Relaxed structures from a DFT study of interstitial H in InAs (F-43m)

They can include metastable forms and reference structures, such as a clean host or a free molecule. Learned potentials proposed many of the starting structures, and made any amorphous part.

A periodic cell (As27HIn27, charge +1), relaxed in r2SCAN+rVV10:
55
Lattice="9.1235 0 -9.1235 0 9.1235 -9.1235 9.1235 9.1235 0" pbc="T T T"
As 10.909 10.418 -16.928
As 13.716 13.689 -16.712
As 16.729 16.716 -16.711
H 10.142 11.343 -15.977
As 10.666 7.59 -13.678
As 7.602 10.615 -13.664
As 13.726 10.643 -13.678
As 16.75 13.686 -13.69
As 13.713 16.733 -13.681
As 10.729 13.738 -13.627
In 6.114 6.085 -12.175
In 9.18 9.131 -12.15
In 12.2 12.129 -12.136
In 6.1 12.173 -12.15
In 9.158 15.249 -12.12
As 7.632 7.606 -10.663
As 4.61 10.629 -10.667
As 16.729 10.65 -10.663
As 13.708 13.693 -10.657
As 10.659 4.559 -10.649
As 13.702 7.594 -10.64
As 10.663 10.648 -10.621
As 7.631 13.69 -10.644
As 10.685 16.748 -10.621
In 9.173 6.117 -9.14
In 6.127 9.125 -9.131
In 12.184 9.114 -9.123
In 15.187 12.135 -9.139
In 9.136 12.175 -9.111
In 6.102 15.203 -9.126
In 12.18 15.186 -9.122
As 7.582 4.595 -7.673
As 4.607 7.577 -7.635
As 10.656 7.618 -7.594
As 7.623 10.642 -7.603
As 13.679 10.649 -7.602
As 10.662 13.685 -7.599
In 3.053 3.054 -6.069
In 0.026 6.083 -6.082
In 6.091 6.097 -6.083
In 12.203 6.12 -6.104
In 9.136 9.137 -6.071
In 15.199 9.133 -6.106
In 6.117 12.164 -6.083
In 3.16 9.033 -6.019
In 8.828 3.408 -5.76
As 4.589 4.559 -4.562
As 7.631 7.59 -4.563
As 10.661 10.647 -4.559
In 3.062 0.011 -3.053
In 0.021 3.045 -3.047
In 3.069 6.075 -3.037
In 6.103 9.099 -3.042
In 3.15 3.096 -0.073
In 9.059 9.086 -0.038

A periodic cell (As27HIn27, charge -1), relaxed in r2SCAN+rVV10:
55
Lattice="9.1235 0 -9.1235 0 9.1235 -9.1235 9.1235 9.1235 0" pbc="T T T"
In 12.096 12.099 -18.178
As 10.448 10.472 -16.918
As 13.668 13.676 -16.759
As 16.679 16.696 -16.587
In 12.089 9.212 -15.277
In 9.19 12.102 -15.27
In 15.173 12.186 -15.196
In 12.178 15.175 -15.191
In 9.145 6.095 -15.148
In 6.087 9.157 -15.131
As 10.672 7.636 -13.669
As 13.669 10.627 -13.698
As 7.63 10.681 -13.658
As 10.611 13.678 -13.698
As 16.729 13.682 -13.674
As 13.695 16.721 -13.67
In 3.111 9.154 -12.152
In 12.172 12.185 -12.193
In 9.158 3.097 -12.147
In 6.102 6.091 -12.142
In 12.185 6.127 -12.132
In 9.14 9.143 -12.142
In 15.243 9.137 -12.123
In 6.112 12.196 -12.131
As 16.699 10.765 -10.664
As 10.773 16.699 -10.683
As 10.679 4.586 -10.615
As 7.62 7.613 -10.624
As 13.681 7.643 -10.61
As 4.586 10.68 -10.613
As 10.668 10.667 -10.626
As 7.635 13.677 -10.609
As 13.691 13.684 -10.637
In 6.093 3.1 -9.085
In 3.094 6.096 -9.098
In 9.142 6.099 -9.097
In 6.102 9.142 -9.103
In 12.174 9.157 -9.088
In 9.153 12.175 -9.09
As 7.625 4.587 -7.56
As 4.574 7.637 -7.57
As 10.668 7.618 -7.575
As 7.618 10.667 -7.575
As 13.709 10.668 -7.568
As 10.666 13.714 -7.577
In 3.067 3.077 -6.051
In 6.107 6.128 -6.053
In 9.156 9.157 -6.068
As 7.633 7.643 -4.561
As 4.587 4.597 -4.529
As 10.675 10.667 -4.531
In 9.109 6.136 -2.989
H 7.724 7.662 -1.391
In 8.779 8.771 -0.333
In 6.132 6.137 -0.012

A periodic cell (As27HIn27, atomic moments summing to 0.6 μB), relaxed in r2SCAN+rVV10:
55
Lattice="9.1235 0 -9.1235 0 9.1235 -9.1235 9.1235 9.1235 0" pbc="T T T"
In 15.232 15.227 -18.231
As 10.982 10.34 -17.021
As 13.709 13.715 -16.703
As 16.752 16.744 -16.709
H 9.951 11.11 -16.027
In 6.115 9.162 -15.193
As 10.658 7.612 -13.678
As 13.702 10.652 -13.683
As 16.753 13.686 -13.684
As 10.697 13.75 -13.654
As 13.724 16.75 -13.681
As 7.577 10.669 -13.619
In 6.109 6.088 -12.166
In 3.064 9.128 -12.153
In 15.228 9.142 -12.157
In 9.145 9.152 -12.159
In 12.179 12.177 -12.161
In 6.062 12.147 -12.116
As 7.624 7.619 -10.654
As 10.676 16.68 -10.681
As 10.652 4.583 -10.641
As 13.708 7.615 -10.638
As 4.567 10.635 -10.619
As 16.756 10.649 -10.635
As 10.661 10.664 -10.638
As 7.603 13.696 -10.641
As 13.721 13.678 -10.648
In 9.128 18.166 -9.201
In 6.113 3.049 -9.108
In 3.073 6.078 -9.127
In 9.146 6.124 -9.123
In 6.105 9.128 -9.118
In 12.193 9.15 -9.126
In 9.137 12.191 -9.122
As 7.609 4.612 -7.619
As 4.627 7.558 -7.613
As 10.664 7.636 -7.605
As 7.622 10.655 -7.605
As 13.708 10.66 -7.594
As 10.672 13.689 -7.6
In 3.071 3.061 -6.065
In 0.029 6.086 -6.083
In 6.103 6.083 -6.069
In 12.189 6.138 -6.08
In 9.139 9.145 -6.073
In 6.104 12.17 -6.08
In 3.154 9.034 -6.049
In 8.98 3.231 -5.895
As 7.618 7.617 -4.559
As 10.674 10.648 -4.555
As 4.59 4.569 -4.538
In 0.03 3.043 -3.038
In 3.062 6.097 -3.035
In 9.124 6.092 -3.034
In 3.118 3.113 -0.041

A periodic cell (As27HIn27, charge +1), relaxed in r2SCAN+rVV10:
55
Lattice="9.1235 0 -9.1235 0 9.1235 -9.1235 9.1235 9.1235 0" pbc="T T T"
As 13.65 13.645 -16.763
As 16.683 16.71 -16.751
As 10.594 10.633 -16.75
In 12.074 9.116 -15.193
As 16.732 13.617 -13.756
As 10.57 7.594 -13.688
As 7.52 10.647 -13.721
As 13.643 10.619 -13.714
As 10.598 13.657 -13.711
As 13.638 16.691 -13.735
In 15.105 15.055 -12.318
In 12.12 6.092 -12.183
In 15.155 9.115 -12.174
In 9.083 9.191 -12.221
In 12.113 12.134 -12.197
As 7.723 7.32 -10.893
As 10.6 4.54 -10.69
As 13.64 7.59 -10.66
As 10.6 10.631 -10.653
As 16.683 10.624 -10.665
As 4.478 10.665 -10.728
As 13.634 13.647 -10.676
As 7.559 13.686 -10.66
As 10.585 16.712 -10.666
H 6.655 8.008 -10.04
In 12.092 3.044 -9.155
In 15.163 12.142 -9.153
In 9.114 12.204 -9.162
In 12.131 15.207 -9.183
In 9.13 5.992 -9.078
In 15.158 6.076 -9.139
In 12.125 9.108 -9.144
In 18.198 9.116 -9.137
In 5.752 9.465 -8.833
As 7.533 4.536 -7.611
As 4.483 7.581 -7.585
As 10.613 7.577 -7.623
As 13.643 10.626 -7.631
As 7.654 10.655 -7.589
As 10.639 13.69 -7.628
In 9.073 3.027 -6.102
In 12.123 6.034 -6.119
In 6.057 6.086 -6.081
In 9.111 9.066 -6.063
In 15.158 9.101 -6.118
In 6.044 12.141 -6.104
In 12.14 12.153 -6.11
In 9.095 15.201 -6.127
As 4.505 4.571 -4.589
As 7.561 7.59 -4.558
As 10.629 10.623 -4.588
In 6.049 3.079 -3.074
In 9.089 6.057 -3.066
In 12.111 9.061 -3.076
In 9.092 12.117 -3.061

A periodic cell (As64HIn64, charge +1), relaxed in r2SCAN+rVV10:
129
Lattice="-12.1647 0 12.1647 0 12.1647 12.1647 -12.1647 12.1647 0" pbc="T T T"
In -9.122 6.083 3.046
In -3.071 6.116 3.043
In -6.095 3.052 3.052
In -6.058 9.107 3.055
In -9.019 12.07 3.099
In -0.327 3.381 3.365
As -4.557 4.564 4.564
As -7.597 7.6 4.564
As -10.642 10.633 4.568
As -13.723 13.644 4.603
In -9.122 3.044 6.084
In -12.163 6.081 6.081
In -6.079 6.084 6.088
In -15.201 9.124 6.08
In -9.115 9.114 6.092
In -3.035 9.124 6.092
In -12.127 12.163 6.107
In -6.071 12.157 6.094
In -15.231 15.212 6.118
In -9.114 15.175 6.112
As -7.598 4.561 7.603
As -10.641 7.598 7.602
As -4.556 7.601 7.606
As -13.675 10.645 7.595
As -7.599 10.639 7.605
As -16.727 13.674 7.612
As -10.64 13.687 7.632
As -13.681 16.733 7.608
In -9.118 0.004 9.113
In -6.061 3.054 9.114
In -15.202 6.081 9.119
In -9.117 6.086 9.119
In -18.24 9.122 9.122
In -12.157 9.124 9.118
In -6.079 9.119 9.125
In -15.188 12.163 9.124
In -9.111 12.154 9.134
In -3.049 12.158 9.119
In -12.167 15.217 9.139
In -6.082 15.203 9.122
In -9.115 18.241 9.13
In -15.2 18.256 9.133
In -12.161 21.296 9.133
As -10.646 4.563 10.636
As -13.678 7.601 10.637
As -7.6 7.6 10.644
As -16.711 10.639 10.636
As -10.643 10.643 10.644
As -4.561 10.641 10.645
As -19.725 13.671 10.615
As -13.681 13.686 10.649
As -7.602 13.688 10.644
As -16.718 16.732 10.649
As -10.639 16.731 10.65
As -13.678 19.774 10.65
In -9.028 3.098 12.084
In -0.07 12.107 12.11
In -12.131 6.114 12.154
In -6.074 6.091 12.165
In -15.19 9.127 12.16
In -9.113 9.132 12.157
In -3.049 9.118 12.164
In -18.217 12.162 12.163
In -12.159 12.166 12.167
In -6.093 12.155 12.156
In -15.199 15.21 12.168
In -9.123 15.204 12.168
In -3.078 15.179 12.155
In -12.163 18.249 12.169
In -6.085 18.242 12.164
In -9.118 21.275 12.167
As -22.563 13.463 13.473
As -13.729 4.608 13.63
As -16.727 7.61 13.669
As -10.642 7.629 13.686
As -19.718 10.606 13.668
As -13.681 10.646 13.686
As -7.602 10.644 13.688
As -16.715 13.685 13.689
As -10.642 13.687 13.687
As -4.591 13.688 13.686
As -19.752 16.734 13.699
As -13.681 16.728 13.688
As -7.605 16.729 13.686
As -16.724 19.767 13.691
As -10.641 19.767 13.689
As -13.696 22.798 13.701
H -23.354 14.373 14.422
In -9.113 6.116 15.181
In -12.169 9.135 15.217
In -6.079 9.127 15.206
In -15.199 12.163 15.212
In -9.123 12.166 15.206
In -3.073 12.166 15.18
In -18.229 15.203 15.208
In -12.162 15.207 15.209
In -15.201 18.246 15.206
In -12.161 21.278 15.208
As -13.682 7.601 16.732
As -16.717 10.643 16.733
As -10.641 10.648 16.731
As -19.75 13.69 16.736
As -13.681 13.685 16.729
As -7.605 13.686 16.729
As -16.72 16.727 16.729
As -10.642 16.727 16.729
As -19.761 19.77 16.729
As -13.684 19.767 16.728
As -16.723 22.81 16.727
As -22.759 16.779 16.779
In -9.115 9.133 18.245
In -6.083 12.167 18.243
In -15.202 15.203 18.247
In -18.241 18.246 18.246
In -12.164 12.165 18.25
In -24.323 18.293 18.295
As -13.68 10.645 19.774
As -16.723 13.686 19.769
As -10.642 13.686 19.767
As -19.764 16.726 19.765
As -13.684 16.726 19.766
As -22.788 19.789 19.791
As -16.721 19.768 19.764
As -19.758 22.81 19.768
In -12.163 15.206 21.278
As -13.695 13.696 22.799
As -16.726 16.729 22.804
As -19.759 19.766 22.807
As -22.792 22.806 22.807

A periodic cell (As64HIn64, charge +1), relaxed in r2SCAN+rVV10:
129
Lattice="-12.1647 0 12.1647 0 12.1647 12.1647 -12.1647 12.1647 0" pbc="T T T"
In -9.174 12.201 3.04
In -2.976 5.991 3.109
In -12.161 15.189 3.051
In -6.387 9.479 3.365
As -4.583 4.542 4.58
As -7.649 7.582 4.612
As -10.656 10.643 4.564
As -13.695 13.68 4.563
In -9.118 3.043 6.079
In -6.062 6.088 6.117
In -9.182 9.127 6.132
In -3.016 9.086 6.128
In -12.18 12.163 6.089
In -6.085 12.187 6.115
In -15.207 15.192 6.096
In -9.126 15.188 6.08
In -12.153 18.224 6.09
As -7.614 4.571 7.604
As -10.675 7.588 7.629
As -4.561 7.606 7.636
As -13.697 10.638 7.606
As -7.606 10.636 7.605
As -16.742 13.684 7.605
As -10.648 13.674 7.601
As -13.689 16.72 7.607
In -12.164 3.041 9.121
In -6.087 3.053 9.119
In -9.128 6.086 9.135
In -12.182 9.126 9.135
In -6.094 9.129 9.146
In -15.209 12.175 9.115
In -9.133 12.158 9.126
In -3.036 12.151 9.13
In -12.168 15.193 9.12
In -6.096 15.161 9.086
In -15.199 18.235 9.14
In -9.137 18.225 9.102
In -12.156 21.28 9.128
As -10.657 4.568 10.643
As -13.698 7.596 10.647
As -10.648 10.636 10.646
As -16.759 10.663 10.626
As -19.784 13.704 10.637
As -13.693 13.683 10.648
As -7.606 13.673 10.642
As -16.734 16.726 10.649
As -10.649 16.716 10.64
As -13.684 19.768 10.647
As -7.609 7.601 10.655
As -4.561 10.643 10.651
In -6.132 18.107 12.032
In -15.179 9.202 12.114
In -9.132 3.06 12.164
In -12.166 6.087 12.171
In -6.083 6.086 12.171
In -9.127 9.124 12.171
In -18.235 12.218 12.151
In -12.162 12.167 12.159
In -6.087 12.158 12.166
In -15.201 15.218 12.162
In -9.141 15.183 12.156
In -3.034 15.172 12.16
In -12.172 18.234 12.157
In -9.145 21.246 12.151
In -15.21 21.283 12.168
In -12.167 24.311 12.16
As -16.541 7.341 13.459
As -19.819 10.695 13.633
As -13.668 4.527 13.673
As -10.643 7.599 13.688
As -7.603 10.64 13.687
As -13.68 10.653 13.701
As -22.828 13.695 13.661
As -16.731 13.711 13.693
As -10.651 13.677 13.692
As -4.562 13.673 13.684
As -19.772 16.731 13.686
As -13.685 16.727 13.691
As -7.612 16.704 13.68
As -16.729 19.767 13.687
As -10.668 19.769 13.685
As -13.692 22.807 13.684
H -17.61 8.036 14.317
In -12.153 9.118 15.207
In -6.084 9.121 15.205
In -15.18 12.22 15.189
In -9.121 12.16 15.203
In -18.257 15.223 15.216
In -12.15 15.22 15.206
In -6.083 15.185 15.199
In -21.289 18.246 15.21
In -15.21 18.25 15.203
In -9.136 18.25 15.172
In -12.184 21.292 15.212
In -15.21 24.322 15.208
As -13.671 7.596 16.736
As -10.643 10.643 16.726
As -19.764 13.671 16.719
As -13.665 13.702 16.738
As -7.605 13.68 16.726
As -22.803 16.712 16.723
As -16.725 16.731 16.728
As -10.627 16.737 16.727
As -19.768 19.765 16.724
As -13.694 19.766 16.728
As -16.731 22.805 16.725
As -16.652 10.691 16.78
In -9.123 9.118 18.241
In -12.151 12.167 18.248
In -6.083 12.161 18.242
In -15.203 15.218 18.244
In -18.252 18.244 18.243
In -12.167 18.248 18.236
In -15.213 21.289 18.243
As -13.668 10.646 19.771
As -16.697 13.675 19.763
As -10.639 13.692 19.768
As -19.767 16.711 19.756
As -13.675 16.727 19.762
As -22.81 19.764 19.761
As -16.729 19.763 19.76
As -19.773 22.808 19.76
In -9.12 12.166 21.281
In -15.204 18.245 21.267
In -18.255 21.281 21.265
As -16.699 16.651 22.741
As -13.672 13.67 22.801
As -19.774 19.752 22.785
As -22.795 22.806 22.805

A periodic cell (As27HIn27, charge +1), relaxed in r2SCAN+rVV10:
55
Lattice="9.1235 0 -9.1235 0 9.1235 -9.1235 9.1235 9.1235 0" pbc="T T T"
As 10.737 10.494 -16.836
As 13.706 13.707 -16.693
As 16.684 16.684 -16.707
In 12.193 9.065 -15.081
As 7.628 10.601 -13.712
As 13.708 10.644 -13.661
As 10.73 13.698 -13.665
As 16.716 13.688 -13.678
As 10.618 7.562 -13.647
As 13.68 16.759 -13.648
In 6.083 6.091 -12.165
In 6.106 12.162 -12.189
In 9.142 15.206 -12.163
In 9.138 9.116 -12.131
In 12.194 12.137 -12.117
As 10.602 4.585 -10.676
As 16.694 10.641 -10.675
As 7.62 13.67 -10.663
As 7.561 7.636 -10.637
As 13.681 7.581 -10.647
As 10.644 10.64 -10.626
As 4.562 10.7 -10.648
As 13.678 13.713 -10.634
As 10.63 16.727 -10.635
In 12.197 3.186 -9.165
In 9.123 6.135 -9.154
In 18.117 9.059 -9.163
In 3.025 6.093 -9.101
In 12.162 9.105 -9.127
In 6.047 9.159 -9.107
In 15.163 12.134 -9.149
In 9.119 12.165 -9.115
H 2.554 9.722 -8.634
As 7.588 4.565 -7.683
As 4.554 7.603 -7.581
As 10.635 7.607 -7.601
As 7.6 10.645 -7.599
As 13.663 10.636 -7.609
As 10.638 13.679 -7.6
In 6.084 6.079 -6.099
In 12.194 6.141 -6.087
In 9.116 9.129 -6.08
In 15.173 9.119 -6.101
In 6.095 12.159 -6.074
In 12.154 12.164 -6.082
In 9.121 15.19 -6.082
In 8.949 3.292 -5.894
As 4.577 4.543 -4.583
As 7.615 7.574 -4.577
As 10.638 10.641 -4.565
In 6.085 9.077 -3.052
In 9.113 12.153 -3.059
In 3.026 0.035 -3.011
In 3.064 6.058 -3.049
In 6.085 6.057 -0.026

A periodic cell (As27HIn27, charge +1), relaxed in HSE06:
55
Lattice="9.1235 0 -9.1235 0 9.1235 -9.1235 9.1235 9.1235 0" pbc="T T T"
As 10.902 10.414 -16.934
As 13.718 13.691 -16.712
As 16.733 16.719 -16.71
H 10.145 11.32 -16
As 10.666 7.591 -13.679
As 7.595 10.614 -13.655
As 13.726 10.646 -13.676
As 16.752 13.686 -13.689
As 13.711 16.732 -13.682
As 10.725 13.739 -13.626
In 6.114 6.085 -12.175
In 9.181 9.129 -12.148
In 12.199 12.131 -12.135
In 6.093 12.174 -12.145
In 9.153 15.247 -12.12
As 7.634 7.604 -10.661
As 4.608 10.626 -10.661
As 16.733 10.654 -10.66
As 13.709 13.694 -10.656
As 10.659 4.56 -10.649
As 13.704 7.595 -10.642
As 10.664 10.648 -10.621
As 7.629 13.69 -10.643
As 10.691 16.742 -10.629
In 3.059 6.064 -9.12
In 9.176 6.116 -9.137
In 6.132 9.125 -9.129
In 12.188 9.115 -9.125
In 15.187 12.137 -9.137
In 9.138 12.175 -9.113
In 6.104 15.207 -9.124
As 7.579 4.601 -7.67
As 4.607 7.583 -7.635
As 10.66 7.621 -7.596
As 7.627 10.645 -7.602
As 13.679 10.649 -7.601
As 10.662 13.684 -7.599
In 3.054 3.054 -6.071
In 0.027 6.081 -6.082
In 6.088 6.101 -6.082
In 12.199 6.118 -6.105
In 9.137 9.134 -6.072
In 15.199 9.132 -6.105
In 6.117 12.164 -6.082
In 3.158 9.037 -6.019
In 8.817 3.409 -5.753
As 4.589 4.561 -4.563
As 7.629 7.593 -4.561
As 10.662 10.647 -4.563
In 3.062 0.012 -3.055
In 0.023 3.044 -3.049
In 3.068 6.076 -3.037
In 6.105 9.104 -3.038
In 3.148 3.096 -0.072
In 9.064 9.077 -0.048

A periodic cell (As27HIn27, net moment 1 μB), relaxed in HSE06:
55
Lattice="9.1235 0 -9.1235 0 9.1235 -9.1235 9.1235 9.1235 0" pbc="T T T"
In 15.231 15.233 -18.231
As 11.006 10.33 -17.046
As 13.712 13.714 -16.705
As 16.753 16.748 -16.709
H 9.96 11.097 -16.045
In 6.109 9.16 -15.191
As 10.657 7.619 -13.679
As 13.708 10.651 -13.683
As 16.754 13.691 -13.684
As 13.721 16.744 -13.681
As 7.562 10.664 -13.605
As 10.692 13.748 -13.649
In 6.111 6.09 -12.164
In 12.181 6.103 -12.157
In 3.063 9.127 -12.159
In 9.145 9.153 -12.155
In 12.181 12.176 -12.161
In 6.058 12.16 -12.114
As 10.681 16.674 -10.686
As 10.651 4.585 -10.642
As 7.627 7.617 -10.65
As 13.705 7.618 -10.636
As 4.576 10.63 -10.628
As 10.664 10.665 -10.636
As 16.756 10.65 -10.636
As 7.604 13.697 -10.634
As 13.722 13.68 -10.65
In 9.134 18.162 -9.208
In 6.112 3.052 -9.108
In 3.073 6.074 -9.126
In 9.147 6.123 -9.117
In 6.109 9.127 -9.116
In 12.193 9.15 -9.122
In 9.136 12.188 -9.12
As 7.6 4.62 -7.615
As 4.629 7.556 -7.615
As 10.666 7.636 -7.601
As 7.622 10.655 -7.603
As 13.707 10.663 -7.594
As 10.67 13.688 -7.599
In 3.069 3.062 -6.066
In 0.03 6.089 -6.082
In 6.101 6.084 -6.063
In 12.187 6.13 -6.079
In 3.16 9.033 -6.054
In 9.139 9.144 -6.073
In 6.107 12.172 -6.08
In 8.952 3.235 -5.876
As 7.619 7.618 -4.558
As 10.671 10.651 -4.556
As 4.58 4.573 -4.537
In 0.028 3.046 -3.039
In 9.121 6.087 -3.036
In 6.105 9.138 -3.032
In 3.129 3.112 -0.056

A periodic cell (As27HIn27, charge -1), relaxed in HSE06:
55
Lattice="9.1235 0 -9.1235 0 9.1235 -9.1235 9.1235 9.1235 0" pbc="T T T"
In 12.1 12.104 -18.169
As 10.457 10.479 -16.909
As 13.675 13.683 -16.758
As 16.685 16.704 -16.581
In 12.094 9.216 -15.273
In 9.198 12.106 -15.266
In 15.171 12.183 -15.197
In 12.176 15.171 -15.192
In 9.142 6.094 -15.145
In 6.085 9.153 -15.127
As 10.676 7.638 -13.673
As 13.674 10.626 -13.692
As 7.633 10.685 -13.663
As 10.611 13.684 -13.69
As 16.724 13.681 -13.676
As 13.692 16.715 -13.672
In 3.113 9.152 -12.154
In 12.17 12.183 -12.195
In 9.154 3.1 -12.149
In 6.101 6.091 -12.143
In 12.184 6.124 -12.132
In 9.14 9.142 -12.148
In 15.245 9.149 -12.121
In 6.112 12.194 -12.131
As 16.703 10.773 -10.66
As 10.779 16.706 -10.677
As 10.681 4.581 -10.612
As 7.619 7.617 -10.623
As 13.691 7.639 -10.615
As 4.58 10.684 -10.61
As 10.666 10.667 -10.628
As 7.631 13.691 -10.612
As 13.69 13.684 -10.643
In 6.091 3.102 -9.088
In 3.097 6.095 -9.1
In 9.142 6.096 -9.099
In 15.257 6.14 -9.119
In 6.096 9.142 -9.102
In 12.177 9.153 -9.092
In 9.149 12.18 -9.095
As 7.629 4.582 -7.559
As 4.57 7.638 -7.566
As 10.667 7.617 -7.576
As 7.616 10.667 -7.576
As 13.711 10.667 -7.569
As 10.665 13.716 -7.577
In 3.066 3.074 -6.053
In 6.108 6.125 -6.056
In 9.152 9.153 -6.065
As 7.628 7.64 -4.552
As 4.588 4.596 -4.529
As 10.674 10.667 -4.53
In 9.125 6.14 -2.987
H 7.685 7.613 -1.434
In 8.783 8.779 -0.329

A periodic cell (As27HIn27, charge +1), relaxed in DD-RSH-CAM:
55
Lattice="9.1235 0 -9.1235 0 9.1235 -9.1235 9.1235 9.1235 0" pbc="T T T"
As 10.895 10.421 -16.926
As 13.718 13.691 -16.711
As 16.732 16.718 -16.708
H 10.145 11.322 -15.997
As 10.665 7.591 -13.678
As 7.599 10.61 -13.659
As 13.727 10.647 -13.676
As 16.752 13.686 -13.689
As 13.711 16.732 -13.681
As 10.73 13.737 -13.627
In 6.114 6.085 -12.175
In 9.182 9.129 -12.147
In 12.199 12.129 -12.134
In 6.096 12.17 -12.147
In 9.156 15.247 -12.121
As 7.634 7.604 -10.662
As 4.606 10.626 -10.66
As 16.732 10.655 -10.661
As 13.709 13.695 -10.657
As 10.658 4.56 -10.649
As 13.704 7.594 -10.642
As 10.663 10.648 -10.619
As 7.629 13.691 -10.645
As 10.691 16.745 -10.625
In 3.058 6.063 -9.121
In 9.176 6.117 -9.138
In 6.132 9.125 -9.13
In 12.188 9.115 -9.125
In 15.185 12.135 -9.138
In 9.136 12.176 -9.113
In 6.104 15.206 -9.124
As 7.581 4.598 -7.676
As 4.605 7.584 -7.636
As 10.659 7.622 -7.595
As 7.627 10.644 -7.602
As 13.677 10.649 -7.6
As 10.662 13.684 -7.599
In 3.054 3.054 -6.069
In 0.027 6.081 -6.082
In 6.09 6.099 -6.085
In 12.199 6.119 -6.105
In 9.136 9.134 -6.071
In 15.198 9.132 -6.105
In 6.118 12.164 -6.082
In 3.156 9.039 -6.017
In 8.824 3.404 -5.76
As 4.591 4.561 -4.562
As 7.629 7.591 -4.561
As 10.662 10.647 -4.563
In 3.062 0.012 -3.055
In 0.023 3.044 -3.05
In 3.068 6.075 -3.037
In 6.105 9.103 -3.039
In 3.145 3.097 -0.069
In 9.062 9.081 -0.045

A periodic cell (As27HIn27, net moment 1 μB), relaxed in DD-RSH-CAM:
55
Lattice="9.1235 0 -9.1235 0 9.1235 -9.1235 9.1235 9.1235 0" pbc="T T T"
In 15.232 15.233 -18.231
As 11.006 10.333 -17.045
As 13.714 13.716 -16.703
As 16.752 16.748 -16.707
H 9.961 11.085 -16.049
In 6.109 9.161 -15.192
As 10.655 7.619 -13.678
As 13.708 10.652 -13.682
As 10.697 13.747 -13.651
As 16.754 13.691 -13.684
As 13.722 16.745 -13.68
As 7.564 10.664 -13.607
In 6.111 6.09 -12.165
In 12.181 6.103 -12.157
In 3.062 9.127 -12.158
In 9.145 9.154 -12.154
In 12.182 12.175 -12.16
In 6.057 12.157 -12.113
As 7.626 7.618 -10.651
As 10.679 16.674 -10.686
As 10.648 4.587 -10.643
As 13.705 7.617 -10.636
As 4.571 10.63 -10.623
As 10.663 10.665 -10.634
As 16.756 10.652 -10.636
As 7.603 13.697 -10.636
As 13.722 13.68 -10.649
In 9.132 18.163 -9.207
In 6.112 3.051 -9.108
In 3.073 6.074 -9.126
In 9.148 6.125 -9.118
In 6.108 9.127 -9.116
In 12.193 9.15 -9.123
In 9.135 12.189 -9.12
As 7.602 4.619 -7.619
As 4.629 7.556 -7.614
As 10.666 7.638 -7.601
As 7.623 10.655 -7.603
As 13.706 10.663 -7.593
As 10.67 13.688 -7.599
In 3.069 3.062 -6.065
In 0.03 6.088 -6.082
In 6.102 6.082 -6.063
In 12.188 6.132 -6.08
In 3.16 9.034 -6.051
In 9.139 9.145 -6.072
In 6.107 12.171 -6.079
In 8.955 3.234 -5.879
As 7.618 7.619 -4.559
As 10.672 10.651 -4.556
As 4.582 4.573 -4.536
In 0.028 3.045 -3.04
In 9.121 6.085 -3.038
In 6.105 9.138 -3.032
In 3.127 3.118 -0.053

A periodic cell (As27HIn27, charge -1), relaxed in DD-RSH-CAM:
55
Lattice="9.1235 0 -9.1235 0 9.1235 -9.1235 9.1235 9.1235 0" pbc="T T T"
In 12.096 12.1 -18.169
As 10.447 10.47 -16.919
As 13.675 13.684 -16.763
As 16.685 16.703 -16.582
In 12.09 9.217 -15.276
In 9.198 12.102 -15.269
In 15.168 12.183 -15.197
In 12.176 15.17 -15.192
In 9.146 6.094 -15.145
In 6.086 9.157 -15.128
As 10.677 7.639 -13.671
As 13.675 10.62 -13.691
As 7.634 10.686 -13.661
As 10.605 13.686 -13.69
As 16.726 13.681 -13.677
As 13.692 16.718 -13.672
In 3.112 9.156 -12.153
In 12.17 12.184 -12.198
In 9.158 3.099 -12.149
In 6.1 6.09 -12.143
In 12.186 6.125 -12.132
In 9.14 9.143 -12.146
In 15.249 9.139 -12.118
In 6.112 12.195 -12.13
As 16.703 10.771 -10.66
As 10.778 16.706 -10.677
As 10.683 4.583 -10.612
As 7.619 7.615 -10.624
As 13.685 7.642 -10.611
As 4.583 10.685 -10.609
As 10.668 10.668 -10.63
As 7.634 13.684 -10.609
As 13.689 13.683 -10.641
In 6.092 3.101 -9.084
In 3.097 6.095 -9.096
In 9.142 6.097 -9.099
In 6.097 9.142 -9.102
In 12.173 9.154 -9.091
In 9.149 12.175 -9.094
As 7.629 4.584 -7.557
As 4.572 7.639 -7.565
As 10.668 7.615 -7.575
As 7.614 10.668 -7.575
As 13.709 10.667 -7.569
As 10.665 13.714 -7.578
In 3.065 3.074 -6.053
In 6.109 6.125 -6.054
In 9.153 9.154 -6.07
As 7.632 7.643 -4.558
As 4.587 4.596 -4.53
As 10.674 10.666 -4.532
In 9.115 6.143 -2.982
H 7.698 7.631 -1.419
In 8.781 8.775 -0.331
In 6.138 6.143 -0.005
